V3PtS3Se5 (P3m1)

V3PtS3Se5 was built from Sn3PtS3Se5 (P3m1; itself made from SnSe2 by substitution) by replacing Sn by V.

Our DFT code relaxed the cell in r2SCAN+rVV10, with our DFT code's soft PAW datasets, plane waves to 500 eV, Gaussian smearing of 0.1 eV. A copy was also relaxed with rVV10 (our DFT code).

Computing times, on virtual CPUs of a shared AMD EPYC server
Method | k-points | One run
r2SCAN+rVV10 (our DFT code) | 10×10×2 | 2.2 min on 2 CPUs
r2SCAN+rVV10 (VASP) | 10×10×2 | not given
rVV10 (our DFT code) | 10×10×2 | 2.3 min on 1 CPU
r2SCAN (our DFT code) | 10×10×2 | 2.6 min on 1 CPU
PBEsol+DMFT (w2dynamics) | 12×12×2 | not given
One run is the wall time to compute the 12-atom cell from scratch, at fixed geometry with those k-points, plus any analysis of its bands, orbitals and charges, which differs between methods. DMFT's k-points and times are for primitive cells, which can have fewer atoms, and one run covers its bands and all the iterations of its loop.

r2SCAN+rVV10 tends to overstate a metal's moments. The formation energy's elemental references include the S8 molecule. The density of states is a broadened average over interpolated bands, and can be 20% or more from the value at the Fermi level itself. Bulk V3PtS3Se5 was computed with parallel spins. At its relaxed geometry under rVV10, the lower of two antiparallel starts ends within 15 meV per magnetic atom, so the true order is left open.

data_V3PtS3Se5
_symmetry_space_group_name_H-M 'P3m1'
_symmetry_Int_Tables_number 156
_cell_length_a 3.441
_cell_length_b 3.441
_cell_length_c 23.529
_cell_angle_alpha 90
_cell_angle_beta 90
_cell_angle_gamma 120
loop_
_atom_site_label
_atom_site_fract_x
_atom_site_fract_y
_atom_site_fract_z
S1 0.6667 0.3333 0.1906
S2 0.6667 0.3333 0.6858
S3 0.3333 0.6667 0.5643
Se1 0.3333 0.6667 0.0662
Se2 0.6667 0.3333 0.4427
Se3 0.3333 0.6667 0.308
Se4 0.6667 0.3333 0.9371
Se5 0.3333 0.6667 0.8074
V1 0 0 0.0017
V2 0 0 0.5095
V3 0 0 0.7407
Pt1 0 0 0.2461

Method | Formation energy (eV/atom) | Spin moment per atom (μB) | Volume per atom (Å³) | Density of states within 0.4 eV of E_F (states/eV per atom)
r2SCAN+rVV10 | −0.794 | 0.26 | 20.10 | 0.48
rVV10 | −0.630 | 0.26 | 20.59 | 0.63

It has no band gap in r2SCAN+rVV10, and the states at the Fermi level are mainly V d. VdW-DF2 in the program VASP disagrees on the volume per atom, giving 22.70 Å³. The hybrid HSE06 in our DFT code has no result, as its electronic state failed the program's own checks. The hybrid HSE06 in the program VASP has no result, as it failed a test of convergence. Dynamical mean-field theory (PBEsol+DMFT in w2dynamics; U = 4.9 eV and J = 0.64 eV on V d; a static U of 3 eV on S p and 3 eV on Se p) describes the paramagnet at 600 K. Such results depend on U and J, and some true Mott insulators stay metals. The paramagnet is a Fermi liquid. It has a mass enhancement of 1.7 and unscreened d moments of up to 0.8 μB.